Relaxed structures: Y2Cr2C3

Films of Y2Cr2C3 with (010) faces were cut to different thicknesses. Each has the bulk's composition, and bare surfaces. The in-plane lattice was held at the bulk's, and all atoms relaxed.

The (010) surface of Y2Cr2C3 (C2/m), 5.0 Å film, relaxed in r2SCAN:
21
Lattice="10.3754 -0.0093 0 -1.4675 5.3471 0 0 0 16.3519" pbc="T T F"
C 1.08 2.084 6.343
C 7.828 3.254 6.343
Y 8.936 1.113 6.468
C 4.454 2.669 6.485
Y -0.028 4.224 6.468
Cr 2.891 1.636 6.691
Cr 6.017 3.701 6.691
C 0 0 8.176
C 2.865 0.356 8.176
Y 5.671 1.431 8.176
Cr 1.046 1.469 8.176
Y 3.237 3.906 8.176
Cr 7.862 3.868 8.176
C 6.043 4.981 8.176
Cr 2.891 1.636 9.66
Cr 6.017 3.701 9.66
Y 8.936 1.113 9.884
C 4.454 2.669 9.867
Y -0.028 4.224 9.884
C 1.08 2.084 10.009
C 7.828 3.254 10.009

The (010) surface of Y2Cr2C3 (C2/m), 5.0 Å film, relaxed in PBEsol:
21
Lattice="10.2702 -0.0002 0 -1.4479 5.316 0 0 0 16.3519" pbc="T T F"
C 1.066 2.044 6.33
C 7.756 3.272 6.33
Y 8.837 1.116 6.489
C 4.411 2.658 6.504
Y -0.015 4.2 6.489
Cr 2.862 1.625 6.704
Cr 5.961 3.691 6.704
C 0 0 8.176
C 2.81 0.351 8.176
Y 5.608 1.412 8.176
Cr 1.011 1.484 8.176
Cr 7.811 3.832 8.176
Y 3.214 3.904 8.176
C 6.012 4.965 8.176
Cr 2.862 1.625 9.648
Cr 5.961 3.691 9.648
C 4.411 2.658 9.848
Y 8.837 1.116 9.863
Y -0.015 4.2 9.863
C 1.066 2.044 10.022
C 7.756 3.272 10.022

The (010) surface of Y2Cr2C3 (C2/m), 6.7 Å film, relaxed in r2SCAN:
28
Lattice="10.3754 -0.0093 0 -1.4675 5.3471 0 0 0 18.0279" pbc="T T F"
Y 9.035 1.111 6.547
C 4.454 2.669 6.45
Y -0.127 4.226 6.547
Cr 2.954 1.539 6.637
C 1.176 2.192 6.577
C 7.732 3.146 6.577
Cr 5.954 3.799 6.637
C 2.822 0.238 8.076
Y 5.884 1.524 8.09
Y 3.024 3.814 8.09
C 6.086 5.1 8.076
C 0 0 8.267
Cr 1.177 1.415 8.316
Cr 7.731 3.923 8.316
Cr 3.277 1.254 9.712
Cr 5.631 4.084 9.712
C 4.454 2.669 9.761
Y 8.945 1.135 9.938
Y -0.037 4.202 9.938
C 1.632 2.431 9.952
C 7.276 2.907 9.952
Cr 1.5 1.13 11.391
Cr 7.408 4.208 11.391
C 3.278 0.477 11.45
Y 5.794 1.548 11.481
Y 3.114 3.79 11.481
C 5.63 4.861 11.45
C 0 0 11.578

The (010) surface of Y2Cr2C3 (C2/m), 6.7 Å film, relaxed in PBEsol:
28
Lattice="10.2702 -0.0002 0 -1.4479 5.316 0 0 0 18.0279" pbc="T T F"
C 4.411 2.658 6.48
Y 8.958 1.111 6.575
C 1.192 2.202 6.606
C 7.63 3.114 6.606
Y -0.136 4.205 6.575
Cr 2.937 1.512 6.663
Cr 5.885 3.804 6.663
C 2.757 0.213 8.092
Y 5.846 1.519 8.095
Y 2.977 3.797 8.095
C 6.065 5.102 8.092
C 0 0 8.283
Cr 1.16 1.421 8.337
Cr 7.662 3.895 8.337
Cr 3.251 1.237 9.691
C 4.411 2.658 9.745
Cr 5.571 4.079 9.691
Y 8.836 1.139 9.933
C 1.654 2.444 9.936
C 7.169 2.871 9.936
Y -0.013 4.177 9.933
C 3.219 0.456 11.422
Cr 1.474 1.146 11.364
Cr 7.348 4.17 11.364
C 5.603 4.86 11.422
C 0 0 11.548
Y 5.723 1.547 11.453
Y 3.099 3.769 11.453

The (010) surface of Y2Cr2C3 (C2/m), 8.4 Å film, relaxed in r2SCAN:
35
Lattice="10.3754 -0.0093 0 -1.4675 5.3471 0 0 0 19.7038" pbc="T T F"
Y 9.001 1.11 6.511
C 1.12 2.105 6.479
C 4.454 2.669 6.489
C 7.788 3.233 6.479
Y -0.093 4.228 6.511
Cr 2.94 1.567 6.641
Cr 5.968 3.771 6.641
C 2.886 0.32 8.125
C 6.022 5.018 8.125
C 0 0 8.247
Y 5.803 1.485 8.166
Y 3.105 3.852 8.166
Cr 1.167 1.447 8.262
Cr 7.741 3.89 8.262
Y 8.87 1.094 9.852
Cr 3.209 1.287 9.852
C 1.685 2.509 9.852
C 4.454 2.669 9.852
C 7.223 2.829 9.852
Cr 5.699 4.051 9.852
Y 0.038 4.244 9.852
Cr 1.167 1.447 11.442
Cr 7.741 3.89 11.442
C 0 0 11.457
Y 5.803 1.485 11.538
Y 3.105 3.852 11.538
C 2.886 0.32 11.578
C 6.022 5.018 11.578
Cr 2.94 1.567 13.063
Cr 5.968 3.771 13.063
Y 9.001 1.11 13.192
C 1.12 2.105 13.225
C 4.454 2.669 13.214
C 7.788 3.233 13.225
Y -0.093 4.228 13.192

The (010) surface of Y2Cr2C3 (C2/m), 8.4 Å film, relaxed in PBEsol:
35
Lattice="10.2702 -0.0002 0 -1.4479 5.316 0 0 0 19.7038" pbc="T T F"
C 1.14 2.11 6.519
C 4.411 2.658 6.506
C 7.683 3.206 6.519
Y 8.916 1.108 6.559
Y -0.093 4.208 6.559
Cr 2.926 1.537 6.654
Cr 5.896 3.779 6.654
C 2.849 0.31 8.141
C 5.973 5.006 8.141
Y 5.75 1.484 8.17
Y 3.072 3.832 8.17
C 0 0 8.265
Cr 1.159 1.448 8.294
Cr 7.663 3.868 8.294
Y 8.768 1.102 9.852
Cr 3.186 1.265 9.852
C 1.697 2.515 9.852
C 4.411 2.658 9.852
C 7.125 2.8 9.852
Cr 5.636 4.051 9.852
Y 0.054 4.214 9.852
C 0 0 11.439
Cr 1.159 1.448 11.41
Cr 7.663 3.868 11.41
Y 5.75 1.484 11.534
Y 3.072 3.832 11.534
C 2.849 0.31 11.563
C 5.973 5.006 11.563
Y 8.916 1.108 13.145
Cr 2.926 1.537 13.05
Cr 5.896 3.779 13.05
Y -0.093 4.208 13.145
C 1.14 2.11 13.185
C 4.411 2.658 13.198
C 7.683 3.206 13.185
